Crystal record: TaTiAl4 (P2)

This crystal was built from TaWAl4 (P2; itself made from TaSi2 by substitution) by replacing W by Ti.

Method
The geometry is from PBE (420 eV cutoff) under symmetry constraints. Values from the machine-learned potential PET-MAD-S 1.6 follow a separate relaxation.

Computing times, on virtual CPUs of a shared Intel Xeon (Granite Rapids) server
Method | k-points | One run
PBE | 7×5×4 | 4 min on 1 CPU
PET-MAD-S 1.6 | n/a | under 1 s on 1 CPU
One run is the wall time to compute the 18-atom cell from scratch, at fixed geometry with those k-points, plus any analysis of its bands, orbitals and charges, which differs between methods.

A machine-learned potential finds that this structure, once disturbed, distorts and gains at least 76 meV per atom. The density of states is a broadened average over interpolated bands, and can be 20% or more from the value at the Fermi level itself.

Properties
Method | Formation energy (eV/atom) | Volume per atom (Å³) | Density of states within 0.4 eV of E_F (states/eV per atom)
PBE | −0.117 | 16.81 | 0.79
PET-MAD-S 1.6 | −0.164 | 16.43 | n/a

It has no band gap in PBE, and the states at the Fermi level are mainly Ti d and Ta d.

Stability
At 0 K, PET-MAD-S 1.6 finds it unstable, with imaginary vibration at the zone centre (down to 85i cm⁻¹).

Structure
The crystal is monoclinic (P2). Its primitive cell in fractional coordinates:
a, b, c = 5.138, 7.101, 8.315 Å; α, β, γ = 90°, 94.13°, 90°
Al 0.9906 0.9667 0.3352
Al 0.5019 0.3215 0.6595
Al 0.2341 0.6289 0.4306
Al 0.0094 0.9667 0.6648
Al 0.4981 0.3215 0.3405
Al 0.7659 0.6289 0.5694
Al 0.4775 0.0233 0.8421
Al 0.0068 0.3572 0.1702
Al 0.7958 0.7057 0.8924
Al 0.5225 0.0233 0.1579
Al 0.9932 0.3572 0.8298
Al 0.2042 0.7057 0.1076
Ta 0.289 0.6592 0.7738
Ta 0.711 0.6592 0.2262
Ta 0.5 0.3781 0
Ti 0 0.2935 0.5
Ti 0.5 0.9649 0.5
Ti 0 0.0385 0